CoZn (P6/mmm)

The starting structure is that of CoSn (P6/mmm), with Sn replaced by Zn.

Structure relaxed by PBE in the program VASP.

Computing times, on virtual CPUs of a shared server
Method | k-points | One run
PBE (VASP) | 8×8×8 | 3.2 min on 2 CPUs
One run is the wall time to compute the 6-atom cell from scratch, at fixed geometry with those k-points, plus any analysis of its bands, orbitals and charges, which differs between methods.

The density of states is a broadened average over interpolated bands, and can be 20% or more from the value at the Fermi level itself. The spins were started parallel.

Property | PBE
Formation energy (eV/atom) | 0.092
Spin moment per atom (μB) | 0.63
Volume per atom (Å³) | 14.58
Density of states within 0.4 eV of E_F (states/eV per atom) | 0.77

It has no band gap in PBE, and the states at the Fermi level are mainly Co d.

In PBE it is unstable against its elements.

data_CoZn
_symmetry_space_group_name_H-M 'P6/mmm'
_symmetry_Int_Tables_number 191
_cell_length_a 4.889
_cell_length_b 4.889
_cell_length_c 4.226
_cell_angle_alpha 90
_cell_angle_beta 90
_cell_angle_gamma 120
loop_
_atom_site_label
_atom_site_fract_x
_atom_site_fract_y
_atom_site_fract_z
Co1 0 0.5 0
Zn1 0.3333 0.6667 0.5
Zn2 0 0 0